Computed properties of Mo3SnSe8 (P-6m2)

This crystal was modelled from Mo3SnS8 (P-6m2; itself made from MoS2 by substitution) by replacing S by Se.

Method
We optimised the atoms and lattice with plane-wave r2SCAN+rVV10 in VASP, keeping the symmetry. For comparison we relaxed it with rev-vdW-DF2 (VASP).

Computing times, on virtual CPUs of a shared Intel Xeon server
Method | k-points | One run
r2SCAN+rVV10 (VASP) | 11×11×1 | 3.8 min on 16 CPUs
rev-vdW-DF2 (VASP) | 11×11×1 | 2.2 min on 12 CPUs
r2SCAN (VASP) | 11×11×1 | 23 min on 1 CPU
One run is the wall time to compute the 12-atom cell from scratch, at fixed geometry with those k-points, plus any analysis of its bands, orbitals and charges, which differs between methods.

The density of states is a broadened average over interpolated bands, and can be 20% or more from the value at the Fermi level itself.

Structure
The crystal is hexagonal (P-6m2). Its primitive cell in POSCAR format:
Mo3SnSe8
1.0
-1.7073 2.9572 0
-1.7073 -2.9572 0
0 0 26.0828
Se Mo Sn
8 3 1
Direct
0.3333 0.6667 0.1851
0.6667 0.3333 0.0623
0.3333 0.6667 0.3098
0.6667 0.3333 0.9377
0.3333 0.6667 0.6902
0.6667 0.3333 0.5688
0.3333 0.6667 0.8149
0.6667 0.3333 0.4312
0.3333 0.6667 0
0.6667 0.3333 0.2475
0.6667 0.3333 0.7525
0.3333 0.6667 0.5

Properties
Property | r2SCAN+rVV10 | rev-vdW-DF2
Formation energy (eV/atom) | −0.520 | −0.466
Volume per atom (Å³) | 21.95 | 21.67
Density of states within 0.4 eV of E_F (states/eV per atom) | 0.15 | 0.22

It has no band gap in r2SCAN+rVV10, and the states at the Fermi level are mainly Se p. The tight-binding model GFN1-xTB disagrees on the volume per atom, giving 19.92 Å³.